Relaxed structures: Zr2PdMn3Al2

Biaxial strain was applied to Zr2PdMn3Al2 in the (10-10) plane. Positive strain is tensile. The atoms and the rest of the lattice relaxed, so that the only stress is the imposed one.

Zr2PdMn3Al2 (P3m1), spin-polarized, relaxed in PBEsol:
{"group": "P3m1", "cell": {"a": 4.255, "c": 8.16}, "sites": [["Al", "1c", "2/3", "1/3", 0.2384], ["Al", "1c", "2/3", "1/3", 0.7452], ["Mn", "1a", 0, 0, 0.3188], ["Mn", "1b", "1/3", "2/3", 0.1701], ["Mn", "1b", "1/3", "2/3", 0.8351], ["Pd", "1a", 0, 0, 0.658], ["Zr", "1a", 0, 0, 0.0047], ["Zr", "1b", "1/3", "2/3", 0.4913]]}

Zr2PdMn3Al2 (P3m1), -1.6% biaxial strain in the (10-10) plane, spin-polarized, relaxed in PBEsol:
{"group": "Cm", "cell": {"a": 7.481, "b": 4.187, "c": 8.03, "beta": 90.13}, "sites": [["Al", "2a", 0.1657, 0.5, 0.2519], ["Al", "2a", 0.1676, 0.5, 0.7623], ["Mn", "2a", 0.3339, 0, 0.1631], ["Mn", "2a", 0.337, 0, 0.8314], ["Mn", "2a", 0.4981, 0.5, 0.6814], ["Pd", "2a", 0.4981, 0.5, 0.3429], ["Zr", "2a", 0.0037, 0, 0.9964], ["Zr", "2a", 0.3292, 0, 0.5089]]}

Zr2PdMn3Al2 (P3m1), -1.6% biaxial strain in the (10-10) plane, spin-polarized, relaxed in r2SCAN (doubtful):
{"group": "Cm", "cell": {"a": 7.594, "b": 4.263, "c": 8.406, "beta": 90.13}, "sites": [["Al", "2a", 0.1649, 0.5, 0.2687], ["Al", "2a", 0.1677, 0.5, 0.7622], ["Mn", "2a", 0.3338, 0, 0.1664], ["Mn", "2a", 0.3357, 0, 0.8301], ["Mn", "2a", 0.4997, 0.5, 0.6745], ["Pd", "2a", 0.4976, 0.5, 0.3402], ["Zr", "2a", 0.0038, 0, 0.9973], ["Zr", "2a", 0.3302, 0, 0.4989]]}

Zr2PdMn3Al2 (P3m1), -0.8% biaxial strain in the (10-10) plane, spin-polarized, relaxed in PBEsol:
{"group": "Cm", "cell": {"a": 7.427, "b": 4.221, "c": 8.095, "beta": 90.08}, "sites": [["Al", "2a", 0.1662, 0.5, 0.2534], ["Al", "2a", 0.1672, 0.5, 0.762], ["Mn", "2a", 0.3337, 0, 0.1643], ["Mn", "2a", 0.3353, 0, 0.8304], ["Mn", "2a", 0.499, 0.5, 0.6813], ["Pd", "2a", 0.499, 0.5, 0.3424], ["Zr", "2a", 0.0017, 0, 0.9958], ["Zr", "2a", 0.3312, 0, 0.5088]]}

Zr2PdMn3Al2 (P3m1), -0.8% biaxial strain in the (10-10) plane, spin-polarized, relaxed in r2SCAN (doubtful):
{"group": "Cm", "cell": {"a": 7.548, "b": 4.298, "c": 8.474, "beta": 90.06}, "sites": [["Al", "2a", 0.1658, 0.5, 0.2697], ["Al", "2a", 0.1672, 0.5, 0.7617], ["Mn", "2a", 0.3335, 0, 0.1668], ["Mn", "2a", 0.3345, 0, 0.8298], ["Mn", "2a", 0.4999, 0.5, 0.6747], ["Pd", "2a", 0.4988, 0.5, 0.34], ["Zr", "2a", 0.0019, 0, 0.9971], ["Zr", "2a", 0.3318, 0, 0.4986]]}

Zr2PdMn3Al2 (P3m1), +0.8% biaxial strain in the (10-10) plane, spin-polarized, relaxed in PBEsol:
{"group": "Cm", "cell": {"a": 7.314, "b": 4.29, "c": 8.225, "beta": 90.1}, "sites": [["Al", "2a", 0.3328, 0, 0.2561], ["Al", "2a", 0.3338, 0, 0.7612], ["Mn", "2a", 0.1672, 0.5, 0.165], ["Mn", "2a", 0.1687, 0.5, 0.8296], ["Mn", "2a", 0.499, 0.5, 0.6811], ["Pd", "2a", 0.4989, 0.5, 0.3418], ["Zr", "2a", 0.0017, 0, 0.9949], ["Zr", "2a", 0.1646, 0.5, 0.5087]]}

Zr2PdMn3Al2 (P3m1), +0.8% biaxial strain in the (10-10) plane, spin-polarized, relaxed in r2SCAN (doubtful):
{"group": "Cm", "cell": {"a": 7.462, "b": 4.367, "c": 8.611, "beta": 90.05}, "sites": [["Al", "2a", 0.3324, 0, 0.2714], ["Al", "2a", 0.3339, 0, 0.7612], ["Mn", "2a", 0.1669, 0.5, 0.1672], ["Mn", "2a", 0.1679, 0.5, 0.829], ["Mn", "2a", 0.4999, 0.5, 0.675], ["Pd", "2a", 0.4987, 0.5, 0.3399], ["Zr", "2a", 0.002, 0, 0.9965], ["Zr", "2a", 0.1651, 0.5, 0.4981]]}

Zr2PdMn3Al2 (P3m1), +1.6% biaxial strain in the (10-10) plane, spin-polarized, relaxed in PBEsol:
{"group": "Cm", "cell": {"a": 7.259, "b": 4.324, "c": 8.291, "beta": 90.19}, "sites": [["Al", "2a", 0.1657, 0.5, 0.2392], ["Al", "2a", 0.1678, 0.5, 0.7426], ["Mn", "2a", 0.0018, 0, 0.3191], ["Mn", "2a", 0.3295, 0, 0.1705], ["Mn", "2a", 0.3323, 0, 0.8353], ["Pd", "2a", 0.0023, 0, 0.6582], ["Zr", "2a", 0.3376, 0, 0.4914], ["Zr", "2a", 0.4964, 0.5, 0.0054]]}

Zr2PdMn3Al2 (P3m1), +1.6% biaxial strain in the (10-10) plane, spin-polarized, relaxed in r2SCAN (doubtful):
{"group": "Cm", "cell": {"a": 7.422, "b": 4.402, "c": 8.679, "beta": 90.11}, "sites": [["Al", "2a", 0.3315, 0, 0.2723], ["Al", "2a", 0.3344, 0, 0.7609], ["Mn", "2a", 0.1671, 0.5, 0.1675], ["Mn", "2a", 0.169, 0.5, 0.8287], ["Mn", "2a", 0.4997, 0.5, 0.675], ["Pd", "2a", 0.4975, 0.5, 0.3399], ["Zr", "2a", 0.0039, 0, 0.996], ["Zr", "2a", 0.1636, 0.5, 0.4979]]}

Zr2PdMn3Al2 (P3m1), +1.6% biaxial strain in the (10-10) plane, other dimensions held, spin-polarized, relaxed in PBEsol:
{"group": "Cm", "cell": {"a": 7.371, "b": 4.324, "c": 8.291, "beta": 90.0}, "sites": [["Al", "2a", 0.3328, 0, 0.7413], ["Al", "2a", 0.3339, 0, 0.2391], ["Mn", "2a", 0.1672, 0.5, 0.8343], ["Mn", "2a", 0.1686, 0.5, 0.1712], ["Mn", "2a", 0.4992, 0.5, 0.3192], ["Pd", "2a", 0.4988, 0.5, 0.6588], ["Zr", "2a", 0.0016, 0, 0.0058], ["Zr", "2a", 0.1647, 0.5, 0.4921]]}

Zr2PdMn3Al2 (P3m1), +1.6% biaxial strain in the (10-10) plane, other dimensions held, spin-polarized, relaxed in r2SCAN (doubtful):
{"group": "Cm", "cell": {"a": 7.504, "b": 4.402, "c": 8.679, "beta": 90.0}, "sites": [["Al", "2a", 0.3323, 0, 0.7269], ["Al", "2a", 0.3339, 0, 0.2388], ["Mn", "2a", 0.1669, 0.5, 0.8324], ["Mn", "2a", 0.168, 0.5, 0.1716], ["Mn", "2a", 0.4999, 0.5, 0.325], ["Pd", "2a", 0.4985, 0.5, 0.6604], ["Zr", "2a", 0.0022, 0, 0.0039], ["Zr", "2a", 0.1649, 0.5, 0.5027]]}
